Relaxed structures: AlN

In AlN, every N atom was replaced by P, As or Sb. Each began in the structure of AlN, and the atoms and the lattice relaxed within its symmetry.

AlN (P42/mnm), relaxed in LDA (GPAW):
{"group": "P4_2/mnm", "cell": {"a": 5.263, "c": 3.092}, "sites": [["Al", "4f", 0.1771, 0.1771, 0], ["N", "4g", 0.1848, 0.8152, 0]]}

AlN (P42/mnm), relaxed in TM (VASP):
{"group": "P4_2/mnm", "cell": {"a": 5.278, "c": 3.104}, "sites": [["Al", "4f", 0.1768, 0.1768, 0], ["N", "4g", 0.1852, 0.8148, 0]]}

AlP (P42/mnm), relaxed in r2SCAN (VASP):
{"group": "P4_2/mnm", "cell": {"a": 6.634, "c": 3.893}, "sites": [["Al", "4f", 0.172, 0.172, 0], ["P", "4g", 0.1872, 0.8128, 0]]}

AlP (P42/mnm), relaxed in LDA (GPAW):
{"group": "P4_2/mnm", "cell": {"a": 6.595, "c": 3.871}, "sites": [["Al", "4f", 0.1725, 0.1725, 0], ["P", "4g", 0.1869, 0.8131, 0]]}

AlP (P42/mnm), relaxed in TM (VASP):
{"group": "P4_2/mnm", "cell": {"a": 6.601, "c": 3.889}, "sites": [["Al", "4f", 0.1715, 0.1715, 0], ["P", "4g", 0.1881, 0.8119, 0]]}

AlAs (P42/mnm), relaxed in r2SCAN (VASP):
{"group": "P4_2/mnm", "cell": {"a": 6.892, "c": 4.033}, "sites": [["Al", "4f", 0.1722, 0.1722, 0], ["As", "4g", 0.1868, 0.8132, 0]]}

AlAs (P42/mnm), relaxed in LDA (GPAW):
{"group": "P4_2/mnm", "cell": {"a": 6.846, "c": 4.006}, "sites": [["Al", "4f", 0.1726, 0.1726, 0], ["As", "4g", 0.1864, 0.8136, 0]]}

AlAs (P42/mnm), relaxed in TM (VASP):
{"group": "P4_2/mnm", "cell": {"a": 6.858, "c": 4.03}, "sites": [["Al", "4f", 0.1713, 0.1713, 0], ["As", "4g", 0.1878, 0.8122, 0]]}

AlSb (P42/mnm), relaxed in r2SCAN (VASP):
{"group": "P4_2/mnm", "cell": {"a": 7.529, "c": 4.386}, "sites": [["Al", "4f", 0.1723, 0.1723, 0], ["Sb", "4g", 0.1857, 0.8143, 0]]}

AlSb (P42/mnm), relaxed in LDA (GPAW):
{"group": "P4_2/mnm", "cell": {"a": 7.43, "c": 4.328}, "sites": [["Al", "4f", 0.1724, 0.1724, 0], ["Sb", "4g", 0.1857, 0.8143, 0]]}

AlSb (P42/mnm), relaxed in TM (VASP):
{"group": "P4_2/mnm", "cell": {"a": 7.47, "c": 4.369}, "sites": [["Al", "4f", 0.1714, 0.1714, 0], ["Sb", "4g", 0.1868, 0.8132, 0]]}
